Computed properties of Sn2Pb3STe4 (Imm2)

Sn2Pb3STe4 was derived from Sn2Ge3STe4 (Cm; itself made from GeTe by substitution) by replacing Ge by Pb.

Structure relaxed by r2SCAN in the program VASP. Also run on that structure: the hybrid HSE06 (VASP). Relaxed separately: PBEsol (VASP).

Computing times, on virtual CPUs of a shared Intel Xeon server
Method | k-points | One run
r2SCAN (VASP) | 5×5×8 | 4.5 min on 16 CPUs
PBEsol (VASP) | 5×5×8 | 3 min on 6 CPUs
mBJ (VASP) | 5×5×8 | 38 min on 2 CPUs
PBEsol0 (VASP) | 2×2×4 | 5.3 min on 16 CPUs
HSE06 (VASP) | 3×3×4 | 21 min on 16 CPUs
One run is the wall time to compute the 10-atom cell from scratch, at fixed geometry with those k-points, plus any analysis of its bands, orbitals and charges, which differs between methods. Semilocal runs correct the energies, forces and stresses of PBEsol0 (VASP) for a coarse k-mesh, and a single run's time leaves them out.

Spin-orbit coupling is left out of the properties listed below, though the crystal holds Pb and Te. The formation energy's elemental references include the S8 molecule. Optical values are for the mean permittivity over polarisations, from direct transitions, broadened by 0.1 eV or more, and lack excitons, local fields and phonons. They have a k-mesh of their own (8×8×12), which can leave them a few per cent off. For HSE06 they come from the transitions of r2SCAN, all moved by the difference between the direct gaps, which can jump by a few tenths of an eV where that gap changes its k-point or its bands. The onset of absorption is not the band gap. In tests on known crystals, it was typically 23% too low in PBEsol and 8% too low in r2SCAN, but 9% too high with the hybrid HSE06.

data_Sn2Pb3STe4
_symmetry_space_group_name_H-M 'Imm2'
_symmetry_Int_Tables_number 44
_cell_length_a 4.497
_cell_length_b 22.464
_cell_length_c 6.463
_cell_angle_alpha 90
_cell_angle_beta 90
_cell_angle_gamma 90
loop_
_atom_site_label
_atom_site_fract_x
_atom_site_fract_y
_atom_site_fract_z
S1 0.5 0 0.0625
Pb1 0 0.0915 0.0286
Pb2 0.5 0 0.4887
Sn1 0 0.2981 0.0155
Te1 0 0.1031 0.541
Te2 0 0.3029 0.5467

At 0 K, the machine-learned potential PET-MAD-S 1.6 finds no imaginary vibration in a supercell of 20 atoms.

Property | r2SCAN | HSE06 | PBEsol
Band gap (eV) | 0.66 | 0.79 | 0.27
Formation energy (eV/atom) | −0.426 | n/a | −0.356
Volume per atom (Å³) | 32.65 | n/a | 31.15
Onset of strong absorption (10 per μm), in eV | 1.23 | 1.31 | 0.92
Reflectance at 589 nm (%) | 61.1 | 61.1 | 68.3
Refractive index at 589 nm | 5.11 | 5.48 | 4.39

In r2SCAN the gap is indirect; the valence edge is mainly Te p and Sn s. The hybrid PBEsol0 in the program VASP disagrees on the band gap, giving 1.28 eV.